Relaxed structures: CN6O

Hydrostatic pressure was applied to CN6O. The atoms and the lattice relaxed at each pressure.

CN6O (Pnma), relaxed in r2SCAN+D3(BJ) (VASP):
{"group": "Pnma", "cell": {"a": 5.371, "b": 5.507, "c": 13.845}, "sites": [["C", "4c", 0.2217, 0.25, 0.0061], ["N", "4c", 0.0009, 0.25, 0.3748], ["N", "4c", 0.0152, 0.25, 0.8668], ["N", "4c", 0.0299, 0.75, 0.5364], ["N", "4c", 0.0568, 0.25, 0.296], ["N", "4c", 0.1642, 0.75, 0.176], ["N", "4c", 0.2246, 0.25, 0.9046], ["O", "4c", 0.0379, 0.25, 0.0575]]}

CN6O (Pnma), relaxed in rev-vdW-DF2 (VASP):
{"group": "Pnma", "cell": {"a": 5.427, "b": 5.585, "c": 13.981}, "sites": [["C", "4c", 0.2213, 0.25, 0.0059], ["N", "4c", 0.0002, 0.25, 0.3757], ["N", "4c", 0.0173, 0.25, 0.8666], ["N", "4c", 0.032, 0.75, 0.5363], ["N", "4c", 0.057, 0.25, 0.2973], ["N", "4c", 0.1601, 0.75, 0.1767], ["N", "4c", 0.2242, 0.25, 0.9049], ["O", "4c", 0.0382, 0.25, 0.057]]}

CN6O (Pnma), at 1 GPa, relaxed in r2SCAN+D3(BJ) (VASP):
{"group": "Pnma", "cell": {"a": 5.277, "b": 5.391, "c": 13.551}, "sites": [["C", "4c", 0.2223, 0.25, 0.006], ["N", "4c", 0.0075, 0.25, 0.3731], ["N", "4c", 0.0079, 0.25, 0.8652], ["N", "4c", 0.0247, 0.75, 0.5364], ["N", "4c", 0.0652, 0.25, 0.2927], ["N", "4c", 0.177, 0.75, 0.1771], ["N", "4c", 0.2225, 0.25, 0.9024], ["O", "4c", 0.0363, 0.25, 0.0591]]}

CN6O (Pnma), at 1 GPa, relaxed in rev-vdW-DF2 (VASP):
{"group": "Pnma", "cell": {"a": 5.318, "b": 5.434, "c": 13.655}, "sites": [["C", "4c", 0.2214, 0.25, 0.0058], ["N", "4c", 0.0062, 0.25, 0.3735], ["N", "4c", 0.0092, 0.25, 0.8647], ["N", "4c", 0.0269, 0.75, 0.5364], ["N", "4c", 0.0642, 0.25, 0.2934], ["N", "4c", 0.1742, 0.75, 0.1781], ["N", "4c", 0.2219, 0.25, 0.9025], ["O", "4c", 0.0355, 0.25, 0.0586]]}

CN6O (Pnma), at 2 GPa, relaxed in r2SCAN+D3(BJ) (VASP):
{"group": "Pnma", "cell": {"a": 5.217, "b": 5.289, "c": 13.372}, "sites": [["C", "4c", 0.2222, 0.25, 0.0058], ["N", "4c", 0.0036, 0.25, 0.864], ["N", "4c", 0.0096, 0.25, 0.3716], ["N", "4c", 0.0224, 0.75, 0.5366], ["N", "4c", 0.067, 0.25, 0.2901], ["N", "4c", 0.1848, 0.75, 0.1777], ["N", "4c", 0.2216, 0.25, 0.9009], ["O", "4c", 0.0343, 0.25, 0.0597]]}

CN6O (Pnma), at 2 GPa, relaxed in rev-vdW-DF2 (VASP):
{"group": "Pnma", "cell": {"a": 5.248, "b": 5.316, "c": 13.465}, "sites": [["C", "4c", 0.2212, 0.25, 0.0057], ["N", "4c", 0.0039, 0.25, 0.8637], ["N", "4c", 0.0089, 0.25, 0.372], ["N", "4c", 0.0242, 0.75, 0.5367], ["N", "4c", 0.0671, 0.25, 0.2907], ["N", "4c", 0.1836, 0.75, 0.1785], ["N", "4c", 0.2204, 0.25, 0.9011], ["O", "4c", 0.0332, 0.25, 0.0594]]}

CN6O (Pnma), at 3 GPa, relaxed in r2SCAN+D3(BJ) (VASP):
{"group": "Pnma", "cell": {"a": 5.169, "b": 5.211, "c": 13.239}, "sites": [["C", "4c", 0.2224, 0.25, 0.0057], ["N", "4c", 0.0004, 0.25, 0.8632], ["N", "4c", 0.0115, 0.25, 0.3706], ["N", "4c", 0.0201, 0.75, 0.5368], ["N", "4c", 0.0688, 0.25, 0.2882], ["N", "4c", 0.191, 0.75, 0.178], ["N", "4c", 0.221, 0.25, 0.8998], ["O", "4c", 0.0331, 0.25, 0.0602]]}

CN6O (Pnma), at 3 GPa, relaxed in rev-vdW-DF2 (VASP):
{"group": "Pnma", "cell": {"a": 5.195, "b": 5.23, "c": 13.313}, "sites": [["C", "4c", 0.2218, 0.25, 0.0055], ["N", "4c", 0.0002, 0.25, 0.8629], ["N", "4c", 0.0116, 0.25, 0.3709], ["N", "4c", 0.0213, 0.75, 0.5368], ["N", "4c", 0.0696, 0.25, 0.2886], ["N", "4c", 0.1907, 0.75, 0.1787], ["N", "4c", 0.2198, 0.25, 0.8998], ["O", "4c", 0.0322, 0.25, 0.06]]}

CN6O (Pnma), at 4 GPa, relaxed in r2SCAN+D3(BJ) (VASP):
{"group": "Pnma", "cell": {"a": 5.13, "b": 5.142, "c": 13.136}, "sites": [["C", "4c", 0.2222, 0.25, 0.0054], ["N", "4c", 0.0025, 0.75, 0.1375], ["N", "4c", 0.0129, 0.25, 0.3698], ["N", "4c", 0.0189, 0.75, 0.5369], ["N", "4c", 0.0708, 0.25, 0.2869], ["N", "4c", 0.1964, 0.75, 0.1782], ["N", "4c", 0.2203, 0.25, 0.8988], ["O", "4c", 0.0313, 0.25, 0.0603]]}

CN6O (Pnma), at 4 GPa, relaxed in rev-vdW-DF2 (VASP):
{"group": "Pnma", "cell": {"a": 5.153, "b": 5.162, "c": 13.192}, "sites": [["C", "4c", 0.2225, 0.25, 0.0054], ["N", "4c", 0.0025, 0.75, 0.1377], ["N", "4c", 0.0139, 0.25, 0.37], ["N", "4c", 0.0187, 0.75, 0.5369], ["N", "4c", 0.072, 0.25, 0.2869], ["N", "4c", 0.1962, 0.75, 0.1788], ["N", "4c", 0.2196, 0.25, 0.8988], ["O", "4c", 0.0316, 0.25, 0.0605]]}
